Relaxed structures: SnGe3Se4

In SnGe3Se4, every Se atom was replaced by O or S. Each began in the structure of SnGe3Se4, and the atoms and the lattice relaxed within its symmetry.

SnGe3Se4 (Pm), relaxed in r2SCAN+rVV10 (our DFT code):
{"group": "Pm", "cell": {"a": 4.56, "b": 3.877, "c": 11.09, "beta": 90.26}, "sites": [["Ge", "1a", 0.7223, 0, 0.4932], ["Ge", "1b", 0.2177, 0.5, 0.245], ["Ge", "1b", 0.4764, 0.5, 0.7372], ["Se", "1a", 0.1066, 0, 0.7564], ["Se", "1a", 0.5857, 0, 0.2672], ["Se", "1b", 0.0899, 0.5, 0.4676], ["Se", "1b", 0.5826, 0.5, 0.9632], ["Sn", "1a", 0.9958, 0, 0.0016]]}

SnGe3Se4 (Pm), relaxed in rVV10 (our DFT code):
{"group": "Pm", "cell": {"a": 4.538, "b": 4.014, "c": 11.39, "beta": 90.46}, "sites": [["Ge", "1a", 0.7297, 0, 0.4915], ["Ge", "1b", 0.2223, 0.5, 0.2475], ["Ge", "1b", 0.4696, 0.5, 0.7389], ["Se", "1a", 0.0883, 0, 0.7537], ["Se", "1a", 0.6016, 0, 0.2647], ["Se", "1b", 0.108, 0.5, 0.4705], ["Se", "1b", 0.5663, 0.5, 0.9651], ["Sn", "1a", 0.9912, 0, 0.9994]]}

SnGe3Se4 (Pm), relaxed in LDA (CP2K):
{"group": "Pm", "cell": {"a": 4.319, "b": 3.881, "c": 10.824, "beta": 90.35}, "sites": [["Ge", "1a", 0.7186, 0, 0.4988], ["Ge", "1b", 0.212, 0.5, 0.2432], ["Ge", "1b", 0.4812, 0.5, 0.7323], ["Se", "1a", 0.0911, 0, 0.751], ["Se", "1a", 0.5991, 0, 0.2645], ["Se", "1b", 0.1044, 0.5, 0.4723], ["Se", "1b", 0.5688, 0.5, 0.9649], ["Sn", "1a", 0.0018, 0, 0.0044]]}

SnGe3O4 (Pm), relaxed in r2SCAN+rVV10 (our DFT code):
{"group": "Pm", "cell": {"a": 4.593, "b": 3.081, "c": 9.112, "beta": 90.76}, "sites": [["Ge", "1a", 0.8241, 0, 0.5148], ["Ge", "1b", 0.3291, 0.5, 0.7414], ["Ge", "1b", 0.3631, 0.5, 0.2535], ["O", "1a", 0.2364, 0, 0.1366], ["O", "1a", 0.4816, 0, 0.6343], ["O", "1b", 0.716, 0.5, 0.1514], ["O", "1b", 0.9807, 0.5, 0.626], ["Sn", "1a", 0.8458, 0, 0.0105]]}

SnGe3O4 (Pm), relaxed in rVV10 (our DFT code):
{"group": "Pm", "cell": {"a": 4.704, "b": 3.199, "c": 9.256, "beta": 90.77}, "sites": [["Ge", "1a", 0.8183, 0, 0.5152], ["Ge", "1b", 0.3234, 0.5, 0.7401], ["Ge", "1b", 0.3661, 0.5, 0.2528], ["O", "1a", 0.2429, 0, 0.1355], ["O", "1a", 0.4778, 0, 0.6345], ["O", "1b", 0.7227, 0.5, 0.1532], ["O", "1b", 0.9771, 0.5, 0.624], ["Sn", "1a", 0.8487, 0, 0.0132]]}

SnGe3O4 (Pm), relaxed in LDA (CP2K):
{"group": "Pm", "cell": {"a": 4.455, "b": 3.116, "c": 8.78, "beta": 91.67}, "sites": [["Ge", "1a", 0.797, 0, 0.5094], ["Ge", "1b", 0.3098, 0.5, 0.745], ["Ge", "1b", 0.3844, 0.5, 0.2566], ["O", "1a", 0.2716, 0, 0.1318], ["O", "1a", 0.4549, 0, 0.6345], ["O", "1b", 0.7526, 0.5, 0.1584], ["O", "1b", 0.9537, 0.5, 0.6242], ["Sn", "1a", 0.853, 0, 0.0089]]}

SnGe3S4 (Pm), relaxed in r2SCAN+rVV10 (our DFT code):
{"group": "Pm", "cell": {"a": 4.432, "b": 3.694, "c": 10.706, "beta": 90.09}, "sites": [["Ge", "1a", 0.7355, 0, 0.4947], ["Ge", "1b", 0.2315, 0.5, 0.2474], ["Ge", "1b", 0.4647, 0.5, 0.7359], ["S", "1a", 0.1084, 0, 0.7583], ["S", "1a", 0.5868, 0, 0.2726], ["S", "1b", 0.0903, 0.5, 0.4648], ["S", "1b", 0.5791, 0.5, 0.9578], ["Sn", "1a", 0.9809, 0, 0]]}

SnGe3S4 (Pm), relaxed in rVV10 (our DFT code):
{"group": "Pm", "cell": {"a": 4.433, "b": 3.808, "c": 10.95, "beta": 90.19}, "sites": [["Ge", "1a", 0.7437, 0, 0.494], ["Ge", "1b", 0.238, 0.5, 0.2485], ["Ge", "1b", 0.4572, 0.5, 0.7366], ["S", "1a", 0.0931, 0, 0.7568], ["S", "1a", 0.6009, 0, 0.2711], ["S", "1b", 0.1058, 0.5, 0.4665], ["S", "1b", 0.5645, 0.5, 0.959], ["Sn", "1a", 0.9737, 0, 0.9989]]}

SnGe3S4 (Pm), relaxed in LDA (CP2K):
{"group": "Pm", "cell": {"a": 4.199, "b": 3.695, "c": 10.345, "beta": 90.15}, "sites": [["Ge", "1a", 0.7349, 0, 0.5031], ["Ge", "1b", 0.2278, 0.5, 0.2443], ["Ge", "1b", 0.4682, 0.5, 0.7288], ["S", "1a", 0.0945, 0, 0.7515], ["S", "1a", 0.5989, 0, 0.2691], ["S", "1b", 0.1046, 0.5, 0.4701], ["S", "1b", 0.5644, 0.5, 0.9596], ["Sn", "1a", 0.9838, 0, 0.0048]]}

SnGe3S4 (Pm), held on the lattice of SnGe3Se4, relaxed in r2SCAN+rVV10 (our DFT code):
{"group": "Pm", "cell": {"a": 4.561, "b": 3.877, "c": 11.089, "beta": 90.21}, "sites": [["Ge", "1a", 0.7365, 0, 0.4867], ["Ge", "1b", 0.233, 0.5, 0.2535], ["Ge", "1b", 0.464, 0.5, 0.7428], ["S", "1a", 0.1237, 0, 0.7639], ["S", "1a", 0.5738, 0, 0.2775], ["S", "1b", 0.0771, 0.5, 0.4601], ["S", "1b", 0.593, 0.5, 0.9545], ["Sn", "1a", 0.976, 0, 0.9926]]}

SnGe3S4 (Pm), held on the lattice of SnGe3Se4, relaxed in rVV10 (our DFT code):
{"group": "Pm", "cell": {"a": 4.538, "b": 4.014, "c": 11.388, "beta": 90.45}, "sites": [["Ge", "1a", 0.7472, 0, 0.4848], ["Ge", "1b", 0.2409, 0.5, 0.2555], ["Ge", "1b", 0.4533, 0.5, 0.7447], ["S", "1a", 0.1035, 0, 0.7619], ["S", "1a", 0.5913, 0, 0.2754], ["S", "1b", 0.097, 0.5, 0.4623], ["S", "1b", 0.575, 0.5, 0.9563], ["Sn", "1a", 0.9688, 0, 0.9905]]}

SnGe3S4 (Pm), held on the lattice of SnGe3Se4, relaxed in LDA (CP2K):
{"group": "Pm", "cell": {"a": 4.319, "b": 3.882, "c": 10.821, "beta": 90.32}, "sites": [["Ge", "1a", 0.7345, 0, 0.4944], ["Ge", "1b", 0.2289, 0.5, 0.2539], ["Ge", "1b", 0.4666, 0.5, 0.7354], ["S", "1a", 0.1073, 0, 0.7557], ["S", "1a", 0.5877, 0, 0.2762], ["S", "1b", 0.0925, 0.5, 0.4679], ["S", "1b", 0.5774, 0.5, 0.9545], ["Sn", "1a", 0.9821, 0, 0.9934]]}
